Relaxed structures: Ti9GeTe17

A second Ge atom was put on Te sites at different distances from the first, in Ge-doped TiTe2. All runs used one cell of 27 atoms, in which the atoms and the lattice relaxed.

Ti9GeTe17 (R3m), relaxed in r2SCAN+rVV10:
{"group": "R3m", "cell": {"a": 11.329, "c": 19.56}, "sites": [["Ge", "3a", 0, 0, 0.9616], ["Te", "3a", 0, 0, 0.3102], ["Te", "3a", 0, 0, 0.6426], ["Te", "9b", 0.2195, 0.1098, 0.1362], ["Te", "9b", 0.2217, 0.4433, 0.1364], ["Te", "9b", 0.2217, 0.4435, 0.4689], ["Te", "18c", 0.0036, 0.336, 0.6426], ["Ti", "9b", 0.1098, 0.2196, 0.8885], ["Ti", "9b", 0.1103, 0.5552, 0.8907], ["Ti", "9b", 0.111, 0.2219, 0.5559]]}

Ti9GeTe17 (R3m), relaxed in rVV10:
{"group": "R3m", "cell": {"a": 11.454, "c": 19.683}, "sites": [["Ge", "3a", 0, 0, 0.9637], ["Te", "3a", 0, 0, 0.3108], ["Te", "3a", 0, 0, 0.6434], ["Te", "9b", 0.2195, 0.1097, 0.1353], ["Te", "9b", 0.2217, 0.4435, 0.1355], ["Te", "9b", 0.2219, 0.4438, 0.4681], ["Te", "18c", 0.0036, 0.3361, 0.6434], ["Ti", "9b", 0.11, 0.2201, 0.8884], ["Ti", "9b", 0.1102, 0.5551, 0.8907], ["Ti", "9b", 0.111, 0.2219, 0.5558]]}

Ti9Ge2Te16 (Cm), close pair, relaxed in r2SCAN+rVV10:
{"group": "Cm", "cell": {"a": 14.525, "b": 11.228, "c": 9.189, "beta": 108.07}, "sites": [["Ge", "4b", 0.1333, 0.1456, 0.7054], ["Te", "2a", 0.0231, 0, 0.9796], ["Te", "2a", 0.145, 0.5, 0.6892], ["Te", "2a", 0.1912, 0.5, 0.3074], ["Te", "2a", 0.3042, 0, 0.0095], ["Te", "2a", 0.3623, 0, 0.6376], ["Te", "2a", 0.4782, 0.5, 0.3619], ["Te", "4b", 0.0238, 0.3336, 0.9729], ["Te", "4b", 0.1937, 0.1642, 0.3143], ["Te", "4b", 0.309, 0.3317, 0.0205], ["Te", "4b", 0.3547, 0.3275, 0.6413], ["Te", "4b", 0.4798, 0.1695, 0.3569], ["Ti", "2a", 0.1674, 0.5, 0.9969], ["Ti", "2a", 0.3382, 0, 0.3276], ["Ti", "2a", 0.4908, 0.5, 0.6676], ["Ti", "4b", 0.0065, 0.3261, 0.6673], ["Ti", "4b", 0.1652, 0.1669, 0.0028], ["Ti", "4b", 0.334, 0.3341, 0.3299]]}

Ti9Ge2Te16 (started in Cm), close pair, relaxed in rVV10:
27
Lattice="5.6812 -3.2955 6.5387 -0.0001 -6.5842 -6.5351 5.6812 3.2957 -6.5386" pbc="T T T"
Te 9.469 -5.496 -8.291
Te 7.522 -2.17 -8.278
Te 1.894 -5.471 -8.246
Te 5.68 -5.471 -8.246
Te 3.787 -2.183 -8.191
Te 5.66 1.057 -8.25
Ti 3.787 -6.572 -6.514
Ti 5.743 -3.333 -6.474
Ti 7.585 0.015 -6.504
Ti 3.788 0.007 -6.444
Ge 7.765 -4.41 -5.003
Te 3.787 -4.395 -4.782
Te 5.71 -1.124 -4.77
Te 5.734 -5.465 -1.74
Te 3.788 -2.19 -1.701
Te 7.596 -2.239 -1.711
Ti 3.787 -6.547 -0.102
Ti 5.671 -3.28 0.034
Ti 7.577 0 -0.032
Ti 7.513 -6.628 0.064
Ge 5.49 -7.706 1.536
Te 3.788 -4.443 1.731
Te 1.875 -1.071 1.736
Te 5.7 -1.071 1.736
Te 9.469 -0.988 1.748
Te 7.546 -4.42 1.769
Ti 5.679 -3.296 6.507

Ti9Ge2Te16 (C2/m), middle pair, relaxed in r2SCAN+rVV10:
{"group": "C2/m", "cell": {"a": 14.507, "b": 11.263, "c": 9.167, "beta": 108.11}, "sites": [["Ge", "4i", 0.2022, 0.5, 0.6273], ["Te", "4i", 0.0228, 0, 0.31], ["Te", "4i", 0.1424, 0.5, 0.0189], ["Te", "8j", 0.0255, 0.3365, 0.3128], ["Te", "8j", 0.1436, 0.1654, 0.0253], ["Te", "8j", 0.1895, 0.1711, 0.6433], ["Ti", "2a", 0, 0, 0], ["Ti", "4g", 0, 0.3321, 0], ["Ti", "4i", 0.1706, 0.5, 0.3331], ["Ti", "8j", 0.1667, 0.1638, 0.3351]]}

Ti9Ge2Te16 (C2/m), middle pair, relaxed in rVV10:
{"group": "C2/m", "cell": {"a": 14.638, "b": 11.383, "c": 9.261, "beta": 108.1}, "sites": [["Ge", "4i", 0.2003, 0.5, 0.6303], ["Te", "4i", 0.0223, 0, 0.3105], ["Te", "4i", 0.1431, 0.5, 0.0189], ["Te", "8j", 0.0244, 0.3364, 0.3132], ["Te", "8j", 0.1444, 0.1653, 0.0252], ["Te", "8j", 0.189, 0.1707, 0.6441], ["Ti", "2a", 0, 0, 0], ["Ti", "4g", 0, 0.3319, 0], ["Ti", "4i", 0.1704, 0.5, 0.3333], ["Ti", "8j", 0.1667, 0.1642, 0.3353]]}

Ti9Ge2Te16 (R3m), far pair, relaxed in r2SCAN+rVV10:
{"group": "R3m", "cell": {"a": 11.258, "c": 19.426}, "sites": [["Ge", "3a", 0, 0, 0.6319], ["Ge", "3a", 0, 0, 0.9656], ["Te", "3a", 0, 0, 0.3113], ["Te", "9b", 0.2204, 0.1102, 0.1358], ["Te", "9b", 0.2207, 0.1104, 0.8016], ["Te", "9b", 0.2213, 0.4425, 0.1351], ["Te", "18c", 0.0003, 0.3367, 0.3107], ["Ti", "9b", 0.1089, 0.2177, 0.5558], ["Ti", "9b", 0.11, 0.555, 0.8911], ["Ti", "9b", 0.1102, 0.2204, 0.8898]]}

Ti9Ge2Te16 (R3m), far pair, relaxed in rVV10:
{"group": "R3m", "cell": {"a": 11.378, "c": 19.603}, "sites": [["Ge", "3a", 0, 0, 0.6336], ["Ge", "3a", 0, 0, 0.9678], ["Te", "3a", 0, 0, 0.3117], ["Te", "9b", 0.2203, 0.1102, 0.135], ["Te", "9b", 0.2208, 0.1104, 0.8007], ["Te", "9b", 0.2215, 0.4431, 0.1345], ["Te", "18c", 0.0031, 0.3334, 0.6446], ["Ti", "9b", 0.1092, 0.2185, 0.5557], ["Ti", "9b", 0.1098, 0.5549, 0.8909], ["Ti", "9b", 0.1103, 0.2205, 0.8896]]}
